Relaxed structures: VSnSe4

In a sheet of VSnSe4, a fraction x of the Se atoms was replaced by S. Every composition used one cell of 6 atoms with 4 of these sites, and the atoms and the in-plane lattice relaxed.

A sheet of VSnSe4, relaxed in PBEsol (VASP):
6
Lattice="3.4359 0 0 0 6.6138 0 0 0 16.0878" pbc="T T F"
Se 0 1.891 6.478
Se 1.718 5.595 6.547
V 0 0 8.044
Sn 1.718 3.307 8.044
Se 1.718 1.019 9.541
Se 0 4.722 9.61

A sheet of VSnSe3S, spin-polarized, relaxed in PBEsol (VASP):
6
Lattice="3.4463 0 0 0 6.5351 0 0 0 16.1215" pbc="T T F"
Se 0 1.802 6.52
Se 1.723 5.616 6.593
Sn 1.723 3.306 7.956
V 0 6.491 8.25
S 0 4.57 9.44
Se 1.723 1.087 9.605

A sheet of VSnSeS3, spin-polarized, relaxed in PBEsol (VASP):
6
Lattice="3.4422 0 0 0 6.3311 0 0 0 16.0371" pbc="T T F"
Se 1.721 5.468 6.549
S 0 1.797 6.614
Sn 1.721 3.162 7.852
V 0 6.329 8.269
S 1.721 1.024 9.436
S 0 4.38 9.392
